Relaxed structures: MgLa2HfO6

The outermost plane of O on both faces of a (11-20) film of MgLa2HfO6 was replaced by S or Se. The film has 40 atoms in its cell. They relaxed, at the in-plane lattice that an earlier step gave it.

A (11-20) film of MgLa2HfO6, about 11 Å thick, relaxed in PBEsol:
40
Lattice="5.6283 0 0 -0.1678 8.0169 0 0 0 23.9217" pbc="T T F"
O 4.748 0.058 6.725
O 0.756 4.147 6.826
O 2.527 1.997 7.474
La 0.114 2.06 7.611
La 5.478 5.977 7.725
Hf 3.039 0.072 7.769
Mg 2.577 4.001 7.759
O 2.969 6.002 7.905
O 0.995 7.942 8.682
O 4.4 3.621 8.847
O 3.918 0.344 9.478
O 1.657 4.026 9.543
O 5.202 6.007 10.203
La 2.757 5.983 10.46
Mg -0.098 7.996 10.501
La 2.703 2.091 10.586
Hf 5.504 4.01 10.563
O 0.268 1.995 10.848
O 3.752 4.037 11.635
O 1.629 7.654 11.613
O 0.933 4.371 12.309
O 4.438 7.989 12.287
O 2.462 2.013 13.073
La 0.027 1.918 13.336
Mg 2.66 4.029 13.421
Hf 2.687 8.016 13.358
La 5.433 6.042 13.462
O 2.989 6.018 13.719
O 4.44 3.665 14.444
O 0.905 8 14.379
O 3.958 0.388 15.075
O 1.567 4.083 15.24
O 5.222 6.024 16.017
Mg 0.153 0.008 16.163
Hf 5.319 3.937 16.153
La 2.712 6.048 16.196
La 2.616 1.949 16.311
O 0.203 2.012 16.448
O 1.806 7.879 17.096
O 3.61 3.951 17.197

A (11-20) film of MgLa2HfO6, about 11 Å thick, with S for the outermost O, relaxed in PBEsol:
40
Lattice="5.6283 0 0 -0.1678 8.0169 0 0 0 23.4698" pbc="T T F"
S 4.623 0.043 5.822
S 0.904 4.053 5.898
La 0.085 1.995 7.542
La 5.409 5.912 7.523
Mg 2.673 3.996 7.593
Hf 2.749 8.008 7.569
O 2.478 1.972 7.766
O 3.011 5.993 7.828
O 0.891 7.791 8.389
O 4.493 3.76 8.558
O 3.938 0.22 9.211
O 1.659 4.159 9.332
O 0.302 1.977 10.34
La 2.718 2.028 10.281
La 2.78 5.977 10.318
O 5.199 6.007 10.259
Mg -0.115 7.996 10.293
Hf 5.534 3.988 10.361
O 1.659 7.814 11.322
O 3.759 3.85 11.396
O 4.6 0.159 12.074
O 0.903 4.212 12.147
Hf 2.825 0.02 13.109
O 2.428 2.031 13.13
La 0.013 1.981 13.188
Mg 2.677 4.03 13.177
O 2.992 6.019 13.211
La 5.41 6.048 13.152
O 0.904 7.866 14.138
O 4.42 3.789 14.258
O 3.866 0.249 14.912
O 1.671 4.235 15.081
O 5.18 6.033 15.642
O 0.253 2.037 15.703
Mg 0.057 0.012 15.877
La 2.645 2.014 15.928
Hf 5.441 4.017 15.901
La 2.782 6.113 15.947
S 3.736 3.965 17.648
S 1.659 7.973 17.572

A (11-20) film of MgLa2HfO6, about 11 Å thick, with Se for the outermost O, relaxed in PBEsol:
40
Lattice="5.6283 0 0 -0.1678 8.0169 0 0 0 23.4698" pbc="T T F"
Se 4.607 0.041 5.639
Se 0.918 4.053 5.713
La 5.401 5.909 7.529
La 0.081 1.989 7.551
Mg 2.684 3.995 7.587
Hf 2.731 8.006 7.559
O 2.464 1.97 7.784
O 3.015 5.997 7.845
O 0.885 7.786 8.383
O 4.495 3.759 8.559
O 3.948 0.225 9.19
O 1.655 4.164 9.324
O 0.303 1.977 10.337
La 2.722 2.025 10.276
La 2.781 5.977 10.317
O 5.199 6.007 10.268
Mg -0.118 7.997 10.296
Hf 5.537 3.988 10.364
O 1.66 7.817 11.318
O 3.761 3.845 11.397
O 4.598 0.163 12.073
O 0.902 4.208 12.151
Hf 2.822 0.021 13.106
O 2.427 2.031 13.132
La 0.009 1.984 13.194
Mg 2.681 4.029 13.174
O 2.992 6.019 13.201
La 5.409 6.049 13.153
O 0.908 7.861 14.146
O 4.41 3.783 14.28
O 3.863 0.249 14.911
O 1.677 4.24 15.086
O 5.176 6.029 15.625
O 0.266 2.038 15.686
Mg 0.046 0.014 15.883
La 2.649 2.02 15.919
Hf 5.46 4.02 15.911
La 2.79 6.116 15.941
Se 3.751 3.968 17.831
Se 1.645 7.972 17.757
